Relaxed structures: SrCu2Sn

In SrCu2Sn, every Sn atom was replaced by Ga, Ge or Cd. Each began in the structure of SrCu2Sn, and the atoms and the lattice relaxed within its symmetry.

SrCu2Sn (R-3m), relaxed in N12 (VASP):
{"group": "R-3m", "cell": {"a": 4.462, "c": 15.401}, "sites": [["Cu", "6c", 0, 0, 0.1963], ["Sn", "3b", 0, 0, 0.5], ["Sr", "3a", 0, 0, 0]]}

SrCu2Sn (R-3m), relaxed in SCAN (VASP):
{"group": "R-3m", "cell": {"a": 4.43, "c": 15.889}, "sites": [["Cu", "6c", 0, 0, 0.1919], ["Sn", "3b", 0, 0, 0.5], ["Sr", "3a", 0, 0, 0]]}

SrCu2Ga (R-3m), relaxed in N12 (VASP):
{"group": "R-3m", "cell": {"a": 4.252, "c": 15.699}, "sites": [["Cu", "6c", 0, 0, 0.1903], ["Ga", "3b", 0, 0, 0.5], ["Sr", "3a", 0, 0, 0]]}

SrCu2Ga (R-3m), relaxed in SCAN (VASP):
{"group": "R-3m", "cell": {"a": 4.219, "c": 15.896}, "sites": [["Cu", "6c", 0, 0, 0.1882], ["Ga", "3b", 0, 0, 0.5], ["Sr", "3a", 0, 0, 0]]}

SrCu2Ge (R-3m), relaxed in PBEsol (our DFT code):
{"group": "R-3m", "cell": {"a": 4.187, "c": 15.688}, "sites": [["Cu", "6c", 0, 0, 0.1916], ["Ge", "3b", 0, 0, 0.5], ["Sr", "3a", 0, 0, 0]]}

SrCu2Ge (R-3m), relaxed in N12 (VASP):
{"group": "R-3m", "cell": {"a": 4.209, "c": 15.533}, "sites": [["Cu", "6c", 0, 0, 0.1932], ["Ge", "3b", 0, 0, 0.5], ["Sr", "3a", 0, 0, 0]]}

SrCu2Ge (R-3m), relaxed in SCAN (VASP):
{"group": "R-3m", "cell": {"a": 4.182, "c": 15.853}, "sites": [["Cu", "6c", 0, 0, 0.1904], ["Ge", "3b", 0, 0, 0.5], ["Sr", "3a", 0, 0, 0]]}

SrCu2Cd (R-3m), relaxed in PBEsol (our DFT code):
{"group": "R-3m", "cell": {"a": 4.448, "c": 15.423}, "sites": [["Cd", "3b", 0, 0, 0.5], ["Cu", "6c", 0, 0, 0.1915], ["Sr", "3a", 0, 0, 0]]}

SrCu2Cd (R-3m), relaxed in N12 (VASP):
{"group": "R-3m", "cell": {"a": 4.511, "c": 15.282}, "sites": [["Cd", "3b", 0, 0, 0.5], ["Cu", "6c", 0, 0, 0.1953], ["Sr", "3a", 0, 0, 0]]}

SrCu2Cd (R-3m), relaxed in SCAN (VASP):
{"group": "R-3m", "cell": {"a": 4.461, "c": 15.581}, "sites": [["Cd", "3b", 0, 0, 0.5], ["Cu", "6c", 0, 0, 0.1903], ["Sr", "3a", 0, 0, 0]]}

SrCu2Ge (R-3m), held on the lattice of SrCu2Sn, relaxed in r2SCAN (our DFT code):
{"group": "R-3m", "cell": {"a": 4.462, "c": 15.883}, "sites": [["Cu", "6c", 0, 0, 0.1873], ["Ge", "3b", 0, 0, 0.5], ["Sr", "3a", 0, 0, 0]]}

SrCu2Ge (R-3m), held on the lattice of SrCu2Sn, relaxed in PBEsol (our DFT code):
{"group": "R-3m", "cell": {"a": 4.428, "c": 15.671}, "sites": [["Cu", "6c", 0, 0, 0.1883], ["Ge", "3b", 0, 0, 0.5], ["Sr", "3a", 0, 0, 0]]}

SrCu2Ge (R-3m), held on the lattice of SrCu2Sn, relaxed in N12 (VASP):
{"group": "R-3m", "cell": {"a": 4.463, "c": 15.394}, "sites": [["Cu", "6c", 0, 0, 0.191], ["Ge", "3b", 0, 0, 0.5], ["Sr", "3a", 0, 0, 0]]}

SrCu2Ge (R-3m), held on the lattice of SrCu2Sn, relaxed in SCAN (VASP):
{"group": "R-3m", "cell": {"a": 4.43, "c": 15.885}, "sites": [["Cu", "6c", 0, 0, 0.1872], ["Ge", "3b", 0, 0, 0.5], ["Sr", "3a", 0, 0, 0]]}
